Relaxed structures: Zr3Pd4Sb4

One point defect at a time was put into Zr3Pd4Sb4: Zr vacancy (site 2 of 2); Zr-on-Sb antisite (site 1 of 2); Sb interstitial. The perfect cell has 33 atoms. Its lattice was held, and the atoms relaxed.

A neutral Zr vacancy (site 2 of 2) in Zr3Pd4Sb4 (I-42m), 33-atom cell, relaxed in r2SCAN:
32
Lattice="-3.1734 3.1734 6.2587 3.1734 -3.1734 6.2587 6.3469 12.6937 0" pbc="T T T"
Pd 1.567 4.806 1.592
Pd 4.852 7.9 1.632
Sb 3.193 3.13 3
Sb 3.173 9.52 3.027
Zr 0 3.173 3.073
Zr 3.184 6.327 3.129
Sb -0.015 0.019 3.244
Zr 6.382 9.572 3.152
Pd 1.62 1.646 4.63
Pd 4.692 4.694 4.673
Pd 1.661 7.973 4.674
Pd 4.686 11.067 4.674
Zr 3.166 -3.106 6.241
Sb 3.173 0 6.206
Zr 3.181 3.106 6.241
Sb 0 3.173 6.234
Sb 3.15 6.317 6.275
Sb 0.027 9.542 6.267
Zr 3.173 9.52 6.281
Sb 6.32 9.499 6.267
Sb 3.197 12.724 6.275
Pd -1.65 1.715 7.845
Pd 1.65 4.632 7.845
Pd 4.668 7.967 7.891
Pd 7.954 11.061 7.85
Sb -0.019 0.044 9.259
Zr 3.139 6.296 9.411
Zr 6.336 9.54 9.388
Sb 3.188 3.155 9.503
Sb 3.173 9.52 9.547
Pd 1.553 1.528 10.889
Pd 4.828 11.173 10.932

A neutral Zr vacancy (site 2 of 2) in Zr3Pd4Sb4 (I-42m), 33-atom cell, relaxed in PBEsol:
32
Lattice="-3.1476 3.1476 6.2121 3.1476 -3.1476 6.2121 6.2952 12.5904 0" pbc="T T T"
Pd 1.555 4.763 1.576
Pd 4.81 7.837 1.615
Sb 3.164 3.1 2.975
Sb 3.148 9.443 2.999
Zr 0 3.148 3.054
Zr 3.158 6.278 3.105
Zr 6.33 9.491 3.126
Sb -0.009 0.02 3.223
Pd 1.61 1.625 4.599
Pd 4.654 4.659 4.64
Pd 1.642 7.907 4.64
Pd 4.653 10.978 4.64
Zr 3.14 -3.085 6.197
Sb 3.148 0 6.155
Sb 0 3.148 6.192
Zr 3.155 3.085 6.197
Sb 3.121 6.266 6.228
Zr 3.148 9.443 6.231
Sb 6.271 9.422 6.22
Sb 0.024 9.464 6.22
Sb 3.174 12.62 6.228
Pd -1.627 1.7 7.791
Pd 1.627 4.595 7.791
Pd 4.633 7.901 7.827
Pd 7.888 10.975 7.789
Sb -0.017 0.047 9.187
Zr 3.113 6.247 9.338
Zr 6.285 9.46 9.317
Sb 3.157 3.128 9.435
Sb 3.148 9.443 9.479
Pd 1.538 1.523 10.812
Pd 4.789 11.079 10.852

A neutral Zr-on-Sb antisite (site 1 of 2) in Zr3Pd4Sb4 (I-42m), 33-atom cell, relaxed in r2SCAN:
33
Lattice="-3.1734 3.1734 6.2587 3.1734 -3.1734 6.2587 6.3469 12.6937 0" pbc="T T T"
Pd 1.599 4.8 1.597
Pd 4.829 7.882 1.618
Sb 3.227 3.124 2.976
Zr 0 3.173 3.016
Sb 3.173 9.52 3
Zr 3.2 6.318 3.128
Zr 6.307 9.541 3.151
Sb -0.028 0.049 3.298
Pd 4.74 4.698 4.633
Pd 1.591 1.754 4.685
Pd 1.689 7.965 4.657
Pd 4.658 11.076 4.657
Sb 3.173 0 6.228
Zr 0 3.173 6.264
Zr 3.297 3.153 6.255
Sb 3.179 6.302 6.276
Sb 0.052 9.521 6.251
Zr 3.173 9.52 6.267
Sb 6.295 9.519 6.251
Zr 9.397 9.54 6.255
Sb 3.168 12.739 6.276
Pd -1.659 1.767 7.844
Pd 1.659 4.579 7.844
Pd 4.691 7.985 7.877
Pd 7.922 11.067 7.856
Sb 6.294 12.743 9.235
Zr 3.213 6.326 9.41
Zr 6.32 9.549 9.387
Zr 0 3.173 9.454
Sb 3.173 9.52 9.502
Sb 3.201 3.125 9.557
Pd 1.583 1.42 10.943
Pd 4.78 11.169 10.891

A neutral Zr-on-Sb antisite (site 1 of 2) in Zr3Pd4Sb4 (I-42m), 33-atom cell, relaxed in PBEsol:
33
Lattice="-3.1476 3.1476 6.2121 3.1476 -3.1476 6.2121 6.2952 12.5904 0" pbc="T T T"
Pd 1.586 4.757 1.581
Pd 4.787 7.821 1.601
Zr 0 3.148 2.999
Sb 3.198 3.104 2.954
Sb 3.148 9.443 2.975
Zr 3.173 6.268 3.104
Zr 6.259 9.465 3.126
Sb -0.028 0.047 3.274
Pd 4.705 4.663 4.604
Pd 1.669 7.898 4.626
Pd 4.626 10.987 4.626
Pd 1.58 1.732 4.654
Sb 3.148 0 6.186
Zr 0 3.148 6.218
Zr 3.269 3.128 6.209
Sb 3.154 6.254 6.227
Sb 0.05 9.444 6.205
Zr 3.148 9.443 6.22
Sb 6.245 9.441 6.205
Zr 9.321 9.462 6.209
Sb 3.141 12.632 6.227
Pd -1.642 1.746 7.782
Pd 1.642 4.549 7.782
Pd 4.655 7.917 7.813
Pd 7.857 10.981 7.793
Sb 6.245 12.634 9.166
Zr 3.184 6.273 9.338
Zr 6.269 9.47 9.316
Zr 0 3.148 9.381
Sb 3.148 9.443 9.433
Sb 3.176 3.101 9.486
Pd 4.738 11.075 10.816
Pd 1.568 1.415 10.866

A neutral Sb interstitial in Zr3Pd4Sb4 (I-42m), 33-atom cell, relaxed in r2SCAN:
{"group": "Fmm2", "cell": {"a": 8.976, "b": 26.927, "c": 12.517}, "sites": [["Pd", "8c", 0, 0.0823, 0.2041], ["Pd", "8c", 0, 0.0857, 0.7082], ["Pd", "8c", 0, 0.247, 0.7085], ["Pd", "8d", 0.2457, 0, 0.9507], ["Pd", "16e", 0.2415, 0.1679, 0.9648], ["Sb", "4a", 0, 0, 0.0822], ["Sb", "4a", 0, 0, 0.5759], ["Sb", "4a", 0, 0, 0.8246], ["Sb", "8b", 0.25, 0.25, 0.3361], ["Sb", "8c", 0, 0.1669, 0.5759], ["Sb", "8c", 0, 0.1674, 0.0947], ["Sb", "16e", 0.2384, 0.0885, 0.3329], ["Zr", "4a", 0, 0, 0.3313], ["Zr", "8b", 0.25, 0.25, 0.0872], ["Zr", "8c", 0, 0.1672, 0.8356], ["Zr", "16e", 0.2496, 0.0829, 0.5816]]}

A neutral Sb interstitial in Zr3Pd4Sb4 (I-42m), 33-atom cell, relaxed in PBEsol:
{"group": "Fmm2", "cell": {"a": 8.903, "b": 26.708, "c": 12.424}, "sites": [["Pd", "8c", 0, 0.0824, 0.2042], ["Pd", "8c", 0, 0.0856, 0.7081], ["Pd", "8c", 0, 0.2471, 0.7088], ["Pd", "8d", 0.2466, 0, 0.9511], ["Pd", "16e", 0.2419, 0.1679, 0.9645], ["Sb", "4a", 0, 0, 0.082], ["Sb", "4a", 0, 0, 0.5762], ["Sb", "4a", 0, 0, 0.8251], ["Sb", "8b", 0.25, 0.25, 0.336], ["Sb", "8c", 0, 0.1669, 0.5755], ["Sb", "8c", 0, 0.1675, 0.0949], ["Sb", "16e", 0.2382, 0.0885, 0.3329], ["Zr", "4a", 0, 0, 0.331], ["Zr", "8b", 0.25, 0.25, 0.0872], ["Zr", "8c", 0, 0.1671, 0.8356], ["Zr", "16e", 0.2496, 0.0829, 0.5817]]}
